Relaxed structures: Cu2ZnGeTe4

In Cu2ZnGeTe4, every Ge atom was replaced by Si or Pb. Each began in the structure of Cu2ZnGeTe4, and the atoms and the lattice relaxed within its symmetry.

Cu2ZnGeTe4 (I-42m), relaxed in LDA (CP2K):
{"group": "I-42m", "cell": {"a": 5.961, "c": 11.838}, "sites": [["Cu", "4d", 0, 0.5, 0.25], ["Ge", "2b", 0, 0, 0.5], ["Te", "8i", 0.2499, 0.2499, 0.1331], ["Zn", "2a", 0, 0, 0]]}

Cu2ZnSiTe4 (I-42m), relaxed in LDA (CP2K):
{"group": "I-42m", "cell": {"a": 5.912, "c": 11.766}, "sites": [["Cu", "4d", 0, 0.5, 0.25], ["Si", "2b", 0, 0, 0.5], ["Te", "8i", 0.2435, 0.2435, 0.6303], ["Zn", "2a", 0, 0, 0]]}

Cu2ZnPbTe4 (I-42m), relaxed in r2SCAN (our DFT code):
{"group": "I-42m", "cell": {"a": 6.194, "c": 12.3}, "sites": [["Cu", "4d", 0, 0.5, 0.25], ["Pb", "2b", 0, 0, 0.5], ["Te", "8i", 0.2301, 0.2301, 0.1404], ["Zn", "2a", 0, 0, 0]]}

Cu2ZnPbTe4 (I-42m), relaxed in PBEsol (our DFT code):
{"group": "I-42m", "cell": {"a": 6.135, "c": 12.198}, "sites": [["Cu", "4d", 0, 0.5, 0.25], ["Pb", "2b", 0, 0, 0.5], ["Te", "8i", 0.2287, 0.2287, 0.1417], ["Zn", "2a", 0, 0, 0]]}

Cu2ZnPbTe4 (I-42m), relaxed in LDA (CP2K):
{"group": "I-42m", "cell": {"a": 6.092, "c": 12.125}, "sites": [["Cu", "4d", 0, 0.5, 0.25], ["Pb", "2b", 0, 0, 0.5], ["Te", "8i", 0.2316, 0.2316, 0.1399], ["Zn", "2a", 0, 0, 0]]}

Cu2ZnPbTe4 (I-42m), held on the lattice of Cu2ZnGeTe4, relaxed in r2SCAN (our DFT code):
{"group": "I-42m", "cell": {"a": 6.027, "c": 11.985}, "sites": [["Cu", "4d", 0, 0.5, 0.25], ["Pb", "2b", 0, 0, 0.5], ["Te", "8i", 0.2295, 0.2295, 0.1404], ["Zn", "2a", 0, 0, 0]]}

Cu2ZnPbTe4 (I-42m), held on the lattice of Cu2ZnGeTe4, relaxed in PBEsol (our DFT code):
{"group": "I-42m", "cell": {"a": 5.99, "c": 11.859}, "sites": [["Cu", "4d", 0, 0.5, 0.25], ["Pb", "2b", 0, 0, 0.5], ["Te", "8i", 0.228, 0.228, 0.1417], ["Zn", "2a", 0, 0, 0]]}

Cu2ZnPbTe4 (I-42m), held on the lattice of Cu2ZnGeTe4, relaxed in LDA (CP2K):
{"group": "I-42m", "cell": {"a": 5.96, "c": 11.837}, "sites": [["Cu", "4d", 0, 0.5, 0.25], ["Pb", "2b", 0, 0, 0.5], ["Te", "8i", 0.2313, 0.2313, 0.1398], ["Zn", "2a", 0, 0, 0]]}
